Relaxed structures: InGaSeTe

Biaxial strain was applied to InGaSeTe in the (001) plane. Positive strain is tensile. Indices refer to the conventional cell of the ordered crystal (Ima2). On the tetragonal axes of the simpler crystal in which Se and Te aren't told apart, (001) is of the type {100}. The atoms and the rest of the lattice relaxed, so that the only stress is the imposed one.

InGaSeTe (Ima2), unstable to distortion according to a learned potential, relaxed in r2SCAN (VASP):
{"group": "Ima2", "cell": {"a": 6.944, "b": 7.995, "c": 8.387}, "sites": [["Ga", "4a", 0, 0, 0.2872], ["In", "4a", 0, 0, 0.7487], ["Se", "4b", 0.25, 0.6793, 0.4078], ["Te", "4b", 0.25, 0.1942, 0.5563]]}

InGaSeTe (Ima2), unstable to distortion according to a learned potential, relaxed in PBEsol (GPAW):
{"group": "Ima2", "cell": {"a": 6.801, "b": 7.806, "c": 7.91}, "sites": [["Ga", "4a", 0, 0, 0.2593], ["In", "4a", 0, 0, 0.7581], ["Se", "4b", 0.25, 0.6871, 0.4298], ["Te", "4b", 0.25, 0.1977, 0.5528]]}

InGaSeTe (Ima2), -1.2% biaxial strain in the (001) plane, relaxed in r2SCAN (VASP):
{"group": "Ima2", "cell": {"a": 6.862, "b": 7.896, "c": 8.516}, "sites": [["Ga", "4a", 0, 0, 0.2906], ["In", "4a", 0, 0, 0.7461], ["Se", "4b", 0.25, 0.6807, 0.4059], ["Te", "4b", 0.25, 0.1988, 0.5574]]}

InGaSeTe (Ima2), -1.2% biaxial strain in the (001) plane, relaxed in PBEsol (GPAW):
{"group": "Ima2", "cell": {"a": 6.72, "b": 7.713, "c": 8.023}, "sites": [["Ga", "4a", 0, 0, 0.2651], ["In", "4a", 0, 0, 0.7554], ["Se", "4b", 0.25, 0.6897, 0.4264], ["Te", "4b", 0.25, 0.202, 0.5531]]}

InGaSeTe (Ima2), -2.4% biaxial strain in the (001) plane, relaxed in r2SCAN (VASP):
{"group": "Ima2", "cell": {"a": 6.778, "b": 7.8, "c": 8.641}, "sites": [["Ga", "4a", 0, 0, 0.2925], ["In", "4a", 0, 0, 0.7439], ["Se", "4b", 0.25, 0.6818, 0.4049], ["Te", "4b", 0.25, 0.2032, 0.5587]]}

InGaSeTe (Ima2), -2.4% biaxial strain in the (001) plane, relaxed in PBEsol (GPAW):
{"group": "Ima2", "cell": {"a": 6.638, "b": 7.619, "c": 8.151}, "sites": [["Ga", "4a", 0, 0, 0.2709], ["In", "4a", 0, 0, 0.7521], ["Se", "4b", 0.25, 0.6912, 0.4234], ["Te", "4b", 0.25, 0.2068, 0.5535]]}

InGaSeTe (Ima2), -3.6% biaxial strain in the (001) plane, relaxed in r2SCAN (VASP):
{"group": "Ima2", "cell": {"a": 6.695, "b": 7.704, "c": 8.802}, "sites": [["Ga", "4a", 0, 0, 0.2955], ["In", "4a", 0, 0, 0.7411], ["Se", "4b", 0.25, 0.6821, 0.4031], ["Te", "4b", 0.25, 0.2083, 0.5603]]}

InGaSeTe (Ima2), -3.6% biaxial strain in the (001) plane, relaxed in PBEsol (GPAW):
{"group": "Ima2", "cell": {"a": 6.556, "b": 7.525, "c": 8.31}, "sites": [["Ga", "4a", 0, 0, 0.2776], ["In", "4a", 0, 0, 0.7479], ["Se", "4b", 0.25, 0.6913, 0.4202], ["Te", "4b", 0.25, 0.2127, 0.5543]]}

InGaSeTe (Ima2), -3.6% biaxial strain in the (001) plane, other dimensions held, relaxed in r2SCAN (VASP):
{"group": "Ima2", "cell": {"a": 6.695, "b": 7.704, "c": 8.391}, "sites": [["Ga", "4a", 0, 0, 0.2814], ["In", "4a", 0, 0, 0.7483], ["Se", "4b", 0.25, 0.686, 0.4136], ["Te", "4b", 0.25, 0.2044, 0.5567]]}

InGaSeTe (Ima2), -3.6% biaxial strain in the (001) plane, other dimensions held, relaxed in PBEsol (GPAW):
{"group": "Ima2", "cell": {"a": 6.556, "b": 7.525, "c": 7.91}, "sites": [["Ga", "4a", 0, 0, 0.2598], ["In", "4a", 0, 0, 0.7577], ["Se", "4b", 0.25, 0.6961, 0.4332], ["Te", "4b", 0.25, 0.2048, 0.5492]]}
